Relaxed structures: AuSn4

Biaxial strain was applied to AuSn4 in the (010) plane. Positive strain is tensile. The atoms and the rest of the lattice relaxed, so that the only stress is the imposed one.

AuSn4 (Ccce), relaxed in HISS+SOC (our DFT code):
{"group": "Ccce", "origin": 2, "cell": {"a": 6.523, "b": 11.75, "c": 6.506}, "sites": [["Au", "4b", 0, 0.25, 0.75], ["Sn", "16i", 0.1635, 0.1199, 0.0856]]}

AuSn4 (Ccce), relaxed in AM05 (SIESTA):
{"group": "Ccce", "origin": 2, "cell": {"a": 6.556, "b": 11.701, "c": 6.6}, "sites": [["Au", "4b", 0, 0.25, 0.75], ["Sn", "16i", 0.1611, 0.1198, 0.0838]]}

AuSn4 (Ccce), -1.6% biaxial strain in the (010) plane, relaxed in r2SCAN (our DFT code):
{"group": "Ccce", "origin": 2, "cell": {"a": 6.386, "b": 12.234, "c": 6.429}, "sites": [["Au", "4b", 0, 0.25, 0.75], ["Sn", "16i", 0.1692, 0.1172, 0.0815]]}

AuSn4 (Ccce), -1.6% biaxial strain in the (010) plane, relaxed in PBEsol (our DFT code):
{"group": "Ccce", "origin": 2, "cell": {"a": 6.387, "b": 12.0, "c": 6.419}, "sites": [["Au", "4b", 0, 0.25, 0.75], ["Sn", "16i", 0.1658, 0.1179, 0.0813]]}

AuSn4 (Ccce), -1.6% biaxial strain in the (010) plane, relaxed in r2SCAN+SOC (our DFT code):
{"group": "Ccce", "origin": 2, "cell": {"a": 6.392, "b": 12.211, "c": 6.412}, "sites": [["Au", "4b", 0, 0.25, 0.75], ["Sn", "16i", 0.1692, 0.1176, 0.0822]]}

AuSn4 (Ccce), -1.6% biaxial strain in the (010) plane, relaxed in HSE06 (our DFT code):
{"group": "Ccce", "origin": 2, "cell": {"a": 6.447, "b": 12.046, "c": 6.453}, "sites": [["Au", "4b", 0, 0.25, 0.75], ["Sn", "16i", 0.1659, 0.1182, 0.0823]]}

AuSn4 (Ccce), -1.6% biaxial strain in the (010) plane, relaxed in HISS+SOC (our DFT code):
{"group": "Ccce", "origin": 2, "cell": {"a": 6.419, "b": 11.967, "c": 6.402}, "sites": [["Au", "4b", 0, 0.25, 0.75], ["Sn", "16i", 0.1661, 0.1185, 0.084]]}

AuSn4 (Ccce), -1.6% biaxial strain in the (010) plane, relaxed in AM05 (SIESTA):
{"group": "Ccce", "origin": 2, "cell": {"a": 6.451, "b": 11.946, "c": 6.495}, "sites": [["Au", "4b", 0, 0.25, 0.75], ["Sn", "16i", 0.164, 0.1183, 0.0822]]}

AuSn4 (Ccce), -0.8% biaxial strain in the (010) plane, relaxed in r2SCAN (our DFT code):
{"group": "Ccce", "origin": 2, "cell": {"a": 6.438, "b": 12.129, "c": 6.481}, "sites": [["Au", "4b", 0, 0.25, 0.75], ["Sn", "16i", 0.1679, 0.1179, 0.0828]]}

AuSn4 (Ccce), -0.8% biaxial strain in the (010) plane, relaxed in PBEsol (our DFT code):
{"group": "Ccce", "origin": 2, "cell": {"a": 6.439, "b": 11.891, "c": 6.471}, "sites": [["Au", "4b", 0, 0.25, 0.75], ["Sn", "16i", 0.1645, 0.1187, 0.0822]]}

AuSn4 (Ccce), -0.8% biaxial strain in the (010) plane, relaxed in r2SCAN+SOC (our DFT code):
{"group": "Ccce", "origin": 2, "cell": {"a": 6.444, "b": 12.104, "c": 6.464}, "sites": [["Au", "4b", 0, 0.25, 0.75], ["Sn", "16i", 0.168, 0.1183, 0.0834]]}

AuSn4 (Ccce), -0.8% biaxial strain in the (010) plane, relaxed in HSE06 (our DFT code):
{"group": "Ccce", "origin": 2, "cell": {"a": 6.5, "b": 11.941, "c": 6.505}, "sites": [["Au", "4b", 0, 0.25, 0.75], ["Sn", "16i", 0.1646, 0.1189, 0.0831]]}

AuSn4 (Ccce), -0.8% biaxial strain in the (010) plane, relaxed in HISS+SOC (our DFT code):
{"group": "Ccce", "origin": 2, "cell": {"a": 6.471, "b": 11.85, "c": 6.454}, "sites": [["Au", "4b", 0, 0.25, 0.75], ["Sn", "16i", 0.1647, 0.1192, 0.085]]}

AuSn4 (Ccce), -0.8% biaxial strain in the (010) plane, relaxed in AM05 (SIESTA):
{"group": "Ccce", "origin": 2, "cell": {"a": 6.504, "b": 11.821, "c": 6.548}, "sites": [["Au", "4b", 0, 0.25, 0.75], ["Sn", "16i", 0.1625, 0.1191, 0.0831]]}

AuSn4 (Ccce), +0.8% biaxial strain in the (010) plane, relaxed in r2SCAN (our DFT code):
{"group": "Ccce", "origin": 2, "cell": {"a": 6.542, "b": 11.915, "c": 6.586}, "sites": [["Au", "4b", 0, 0.25, 0.75], ["Sn", "16i", 0.1652, 0.1194, 0.0843]]}

AuSn4 (Ccce), +0.8% biaxial strain in the (010) plane, relaxed in PBEsol (our DFT code):
{"group": "Ccce", "origin": 2, "cell": {"a": 6.542, "b": 11.642, "c": 6.575}, "sites": [["Au", "4b", 0, 0.25, 0.75], ["Sn", "16i", 0.1615, 0.1203, 0.0836]]}

AuSn4 (Ccce), +0.8% biaxial strain in the (010) plane, relaxed in r2SCAN+SOC (our DFT code):
{"group": "Ccce", "origin": 2, "cell": {"a": 6.548, "b": 11.881, "c": 6.569}, "sites": [["Au", "4b", 0, 0.25, 0.75], ["Sn", "16i", 0.1653, 0.1198, 0.085]]}

AuSn4 (Ccce), +0.8% biaxial strain in the (010) plane, relaxed in HSE06 (our DFT code):
{"group": "Ccce", "origin": 2, "cell": {"a": 6.605, "b": 11.697, "c": 6.61}, "sites": [["Au", "4b", 0, 0.25, 0.75], ["Sn", "16i", 0.1618, 0.1205, 0.0848]]}

AuSn4 (Ccce), +0.8% biaxial strain in the (010) plane, relaxed in HISS+SOC (our DFT code):
{"group": "Ccce", "origin": 2, "cell": {"a": 6.575, "b": 11.661, "c": 6.559}, "sites": [["Au", "4b", 0, 0.25, 0.75], ["Sn", "16i", 0.1624, 0.1205, 0.086]]}

AuSn4 (Ccce), +0.8% biaxial strain in the (010) plane, relaxed in AM05 (SIESTA):
{"group": "Ccce", "origin": 2, "cell": {"a": 6.608, "b": 11.59, "c": 6.653}, "sites": [["Au", "4b", 0, 0.25, 0.75], ["Sn", "16i", 0.1601, 0.1205, 0.0847]]}

AuSn4 (Ccce), +1.6% biaxial strain in the (010) plane, relaxed in r2SCAN (our DFT code):
{"group": "Ccce", "origin": 2, "cell": {"a": 6.594, "b": 11.781, "c": 6.638}, "sites": [["Au", "4b", 0, 0.25, 0.75], ["Sn", "16i", 0.1637, 0.1203, 0.0852]]}

AuSn4 (Ccce), +1.6% biaxial strain in the (010) plane, relaxed in PBEsol (our DFT code):
{"group": "Ccce", "origin": 2, "cell": {"a": 6.594, "b": 11.528, "c": 6.628}, "sites": [["Au", "4b", 0, 0.25, 0.75], ["Sn", "16i", 0.1603, 0.121, 0.0843]]}

AuSn4 (Ccce), +1.6% biaxial strain in the (010) plane, relaxed in r2SCAN+SOC (our DFT code):
{"group": "Ccce", "origin": 2, "cell": {"a": 6.6, "b": 11.768, "c": 6.621}, "sites": [["Au", "4b", 0, 0.25, 0.75], ["Sn", "16i", 0.164, 0.1206, 0.0857]]}

AuSn4 (Ccce), +1.6% biaxial strain in the (010) plane, relaxed in HSE06 (our DFT code):
{"group": "Ccce", "origin": 2, "cell": {"a": 6.657, "b": 11.599, "c": 6.663}, "sites": [["Au", "4b", 0, 0.25, 0.75], ["Sn", "16i", 0.1607, 0.1212, 0.0854]]}

AuSn4 (Ccce), +1.6% biaxial strain in the (010) plane, relaxed in HISS+SOC (our DFT code):
{"group": "Ccce", "origin": 2, "cell": {"a": 6.628, "b": 11.573, "c": 6.611}, "sites": [["Au", "4b", 0, 0.25, 0.75], ["Sn", "16i", 0.1615, 0.1212, 0.0866]]}

AuSn4 (Ccce), +1.6% biaxial strain in the (010) plane, relaxed in AM05 (SIESTA):
{"group": "Ccce", "origin": 2, "cell": {"a": 6.661, "b": 11.483, "c": 6.706}, "sites": [["Au", "4b", 0, 0.25, 0.75], ["Sn", "16i", 0.1589, 0.1211, 0.085]]}

AuSn4 (Ccce), +1.6% biaxial strain in the (010) plane, other dimensions held, relaxed in r2SCAN (our DFT code):
{"group": "Ccce", "origin": 2, "cell": {"a": 6.594, "b": 12.032, "c": 6.638}, "sites": [["Au", "4b", 0, 0.25, 0.75], ["Sn", "16i", 0.1664, 0.1202, 0.0844]]}

AuSn4 (Ccce), +1.6% biaxial strain in the (010) plane, other dimensions held, relaxed in PBEsol (our DFT code):
{"group": "Ccce", "origin": 2, "cell": {"a": 6.594, "b": 11.764, "c": 6.628}, "sites": [["Au", "4b", 0, 0.25, 0.75], ["Sn", "16i", 0.1626, 0.1211, 0.0836]]}

AuSn4 (Ccce), +1.6% biaxial strain in the (010) plane, other dimensions held, relaxed in r2SCAN+SOC (our DFT code):
{"group": "Ccce", "origin": 2, "cell": {"a": 6.6, "b": 12.005, "c": 6.621}, "sites": [["Au", "4b", 0, 0.25, 0.75], ["Sn", "16i", 0.1665, 0.1207, 0.0852]]}

AuSn4 (Ccce), +1.6% biaxial strain in the (010) plane, other dimensions held, relaxed in HSE06 (our DFT code):
{"group": "Ccce", "origin": 2, "cell": {"a": 6.657, "b": 11.804, "c": 6.663}, "sites": [["Au", "4b", 0, 0.25, 0.75], ["Sn", "16i", 0.1627, 0.1214, 0.085]]}

AuSn4 (Ccce), +1.6% biaxial strain in the (010) plane, other dimensions held, relaxed in HISS+SOC (our DFT code):
{"group": "Ccce", "origin": 2, "cell": {"a": 6.628, "b": 11.747, "c": 6.611}, "sites": [["Au", "4b", 0, 0.25, 0.75], ["Sn", "16i", 0.1632, 0.1214, 0.0861]]}

AuSn4 (Ccce), +1.6% biaxial strain in the (010) plane, other dimensions held, relaxed in AM05 (SIESTA):
{"group": "Ccce", "origin": 2, "cell": {"a": 6.661, "b": 11.699, "c": 6.706}, "sites": [["Au", "4b", 0, 0.25, 0.75], ["Sn", "16i", 0.1609, 0.1212, 0.0844]]}
